Relaxed structures: CdIn2SiO6

The Cd and In atoms of CdIn2SiO6 were arranged in different patterns on the sites that they share. All patterns used one cell of 20 atoms with 6 of these sites, and the atoms and the lattice relaxed.

CdIn2SiO6 (R-3), relaxed in PBEsol (VASP):
{"group": "R-3", "cell": {"a": 5.449, "c": 13.317}, "sites": [["Cd", "3a", 0, 0, 0], ["In", "6c", 0, 0, 0.28], ["O", "18f", 0.0088, 0.7371, 0.5807], ["Si", "3b", 0, 0, 0.5]]}

CdIn2SiO6 (R3), R3 order with 65% unlike pairs, relaxed in HSE06 (VASP):
{"group": "R3", "cell": {"a": 5.349, "c": 13.318}, "sites": [["Cd", "3a", 0, 0, 0.7634], ["In", "3a", 0, 0, 0.0021], ["In", "3a", 0, 0, 0.2797], ["O", "9b", 0.0333, 0.6331, 0.2383], ["O", "9b", 0.0908, 0.3811, 0.0802], ["Si", "3a", 0, 0, 0.4992]]}

CdIn2SiO6 (R3), R3 order with 65% unlike pairs, relaxed in PBEsol (VASP):
{"group": "R3", "cell": {"a": 5.365, "c": 13.308}, "sites": [["Cd", "3a", 0, 0, 0.2368], ["In", "3a", 0, 0, 0.7211], ["In", "3a", 0, 0, 0.9976], ["O", "9b", 0.0411, 0.2852, 0.5865], ["O", "9b", 0.0668, 0.7009, 0.0948], ["Si", "3a", 0, 0, 0.5006]]}

CdIn2SiO6 (R3), R3 order with 65% unlike pairs, relaxed in r2SCAN (VASP):
{"group": "R3", "cell": {"a": 5.368, "c": 13.292}, "sites": [["Cd", "3a", 0, 0, 0.7613], ["In", "3a", 0, 0, 0.002], ["In", "3a", 0, 0, 0.2787], ["O", "9b", 0.0339, 0.6323, 0.2389], ["O", "9b", 0.0912, 0.3809, 0.0806], ["Si", "3a", 0, 0, 0.4994]]}

CdIn2SiO6 (R3), R3 order with 62% unlike pairs, relaxed in PBEsol (VASP):
{"group": "R3", "cell": {"a": 5.411, "c": 26.459}, "sites": [["Cd", "3a", 0, 0, 0.0029], ["Cd", "3a", 0, 0, 0.8778], ["In", "3a", 0, 0, 0.139], ["In", "3a", 0, 0, 0.3605], ["In", "3a", 0, 0, 0.4988], ["In", "3a", 0, 0, 0.6397], ["O", "9b", 0.0096, 0.7391, 0.7091], ["O", "9b", 0.0412, 0.7541, 0.2074], ["O", "9b", 0.0657, 0.375, 0.4552], ["O", "9b", 0.0729, 0.3876, 0.9553], ["Si", "3a", 0, 0, 0.2482], ["Si", "3a", 0, 0, 0.752]]}

CdIn2SiO6 (R3), R3 order with 62% unlike pairs, relaxed in r2SCAN (VASP):
{"group": "R3", "cell": {"a": 5.412, "c": 26.474}, "sites": [["Cd", "3a", 0, 0, 0.1211], ["Cd", "3a", 0, 0, 0.9967], ["In", "3a", 0, 0, 0.3606], ["In", "3a", 0, 0, 0.5013], ["In", "3a", 0, 0, 0.6394], ["In", "3a", 0, 0, 0.861], ["O", "9b", 0.0193, 0.279, 0.7115], ["O", "9b", 0.0237, 0.2909, 0.2116], ["O", "9b", 0.0726, 0.6751, 0.9576], ["O", "9b", 0.0893, 0.7099, 0.4592], ["Si", "3a", 0, 0, 0.248], ["Si", "3a", 0, 0, 0.7519]]}

CdIn2SiO6 (R3), R3 order with 38% unlike pairs, relaxed in HSE06 (VASP):
{"group": "R3", "cell": {"a": 5.399, "c": 26.457}, "sites": [["Cd", "3a", 0, 0, 0.3683], ["Cd", "3a", 0, 0, 0.9982], ["In", "3a", 0, 0, 0.1341], ["In", "3a", 0, 0, 0.5014], ["In", "3a", 0, 0, 0.6434], ["In", "3a", 0, 0, 0.8657], ["O", "9b", 0.0207, 0.741, 0.206], ["O", "9b", 0.0361, 0.7533, 0.7123], ["O", "9b", 0.0607, 0.385, 0.9517], ["O", "9b", 0.0758, 0.3806, 0.4594], ["Si", "3a", 0, 0, 0.2506], ["Si", "3a", 0, 0, 0.7501]]}

CdIn2SiO6 (R3), R3 order with 38% unlike pairs, relaxed in PBEsol (VASP):
{"group": "R3", "cell": {"a": 5.411, "c": 26.394}, "sites": [["Cd", "3a", 0, 0, 0.0011], ["Cd", "3a", 0, 0, 0.6318], ["In", "3a", 0, 0, 0.1315], ["In", "3a", 0, 0, 0.357], ["In", "3a", 0, 0, 0.4991], ["In", "3a", 0, 0, 0.8671], ["O", "9b", 0.0133, 0.2857, 0.7151], ["O", "9b", 0.0288, 0.2858, 0.2072], ["O", "9b", 0.0756, 0.6889, 0.4608], ["O", "9b", 0.0849, 0.7017, 0.9545], ["Si", "3a", 0, 0, 0.2493], ["Si", "3a", 0, 0, 0.7499]]}

CdIn2SiO6 (R3), R3 order with 38% unlike pairs, relaxed in r2SCAN (VASP):
{"group": "R3", "cell": {"a": 5.41, "c": 26.423}, "sites": [["Cd", "3a", 0, 0, 0.0015], ["Cd", "3a", 0, 0, 0.6313], ["In", "3a", 0, 0, 0.1319], ["In", "3a", 0, 0, 0.3569], ["In", "3a", 0, 0, 0.4988], ["In", "3a", 0, 0, 0.8676], ["O", "9b", 0.0117, 0.2835, 0.7152], ["O", "9b", 0.0297, 0.2863, 0.2073], ["O", "9b", 0.0756, 0.6885, 0.4608], ["O", "9b", 0.087, 0.704, 0.9543], ["Si", "3a", 0, 0, 0.2493], ["Si", "3a", 0, 0, 0.75]]}
